Relaxed structures: W3Mn3C

One point defect at a time was put into W3Mn3C: Mn vacancy (12-fold site); C interstitial. The perfect cell has 28 atoms. Its lattice was held, and the atoms relaxed.

W3Mn3C (Fd-3m), spin-polarized, relaxed in PBEsol (VASP):
{"group": "Fd-3m", "origin": 2, "cell": {"a": 11.011}, "sites": [["C", "16d", 0, 0, 0.5], ["Mn", "16c", 0, 0, 0], ["Mn", "32e", 0.0472, 0.0472, 0.2028], ["W", "48f", 0.0736, 0.375, 0.875]]}

A neutral Mn vacancy (12-fold site) in W3Mn3C (Fd-3m), 28-atom cell, spin-polarized, relaxed in PBEsol (VASP):
{"group": "R3m", "cell": {"a": 7.786, "c": 19.071}, "sites": [["C", "3a", 0, 0, 0.8749], ["C", "9b", 0.1688, 0.3376, 0.7092], ["Mn", "3a", 0, 0, 0.3746], ["Mn", "3a", 0, 0, 0.5759], ["Mn", "9b", 0.0129, 0.5065, 0.8743], ["Mn", "9b", 0.1036, 0.2072, 0.4745], ["Mn", "9b", 0.2045, 0.1022, 0.2745], ["W", "9b", 0.0605, 0.5303, 0.7326], ["W", "9b", 0.0673, 0.5337, 0.4835], ["W", "9b", 0.201, 0.402, 0.6008], ["W", "9b", 0.2034, 0.4068, 0.3513]]}

A neutral C interstitial in W3Mn3C (Fd-3m), 28-atom cell, spin-polarized, relaxed in PBEsol (VASP):
29
Lattice="0 5.5054 5.5054 5.5054 0 5.5054 5.5054 5.5054 0" pbc="T T T"
W 2.69 2.749 0.493
C 1.309 1.368 1.311
C 4.035 4.094 1.392
W 5.43 5.489 2.119
W 2.667 0.59 2.707
W 0.531 2.726 2.707
W 4.946 2.682 2.703
W 2.623 5.005 2.703
C 4.046 1.387 4.115
C 1.328 4.105 4.115
Mn 6.821 4.135 4.111
Mn 4.076 6.88 4.111
Mn 6.289 6.348 4.515
Mn 4.596 4.655 4.612
W 2.774 2.834 4.8
W 5.467 2.228 5.461
W 2.169 5.526 5.461
W 8.761 5.474 5.479
W 5.415 8.82 5.479
Mn 6.309 4.702 6.372
Mn 4.643 6.368 6.372
Mn 7.062 7.121 6.458
Mn 4.072 4.131 6.861
Mn 9.134 7.439 7.351
Mn 7.38 9.193 7.351
C 6.196 6.255 7.68
Mn 7.279 7.338 8.992
W 5.266 5.325 9.083
Mn 8.973 9.032 9.085
